Relaxed structures: CoTi

In CoTi, every Co atom was replaced by Ni, Pd or Pt. Each began in the structure of CoTi, and the atoms and the lattice relaxed within its symmetry.

NiTi (Pm-3m), unstable to distortion according to a learned potential, relaxed in PBE:
{"group": "Pm-3m", "cell": {"a": 3.011}, "sites": [["Ni", "1b", 0.5, 0.5, 0.5], ["Ti", "1a", 0, 0, 0]]}

PdTi (Pm-3m), unstable to distortion according to a learned potential, relaxed in PBE:
{"group": "Pm-3m", "cell": {"a": 3.175}, "sites": [["Pd", "1b", 0.5, 0.5, 0.5], ["Ti", "1a", 0, 0, 0]]}

PtTi (Pm-3m), unstable to distortion according to a learned potential, relaxed in PBE:
{"group": "Pm-3m", "cell": {"a": 3.179}, "sites": [["Pt", "1b", 0.5, 0.5, 0.5], ["Ti", "1a", 0, 0, 0]]}

PdTi (Pm-3m), held on the lattice of CoTi, relaxed in PBE:
{"group": "Pm-3m", "cell": {"a": 2.985}, "sites": [["Pd", "1b", 0.5, 0.5, 0.5], ["Ti", "1a", 0, 0, 0]]}
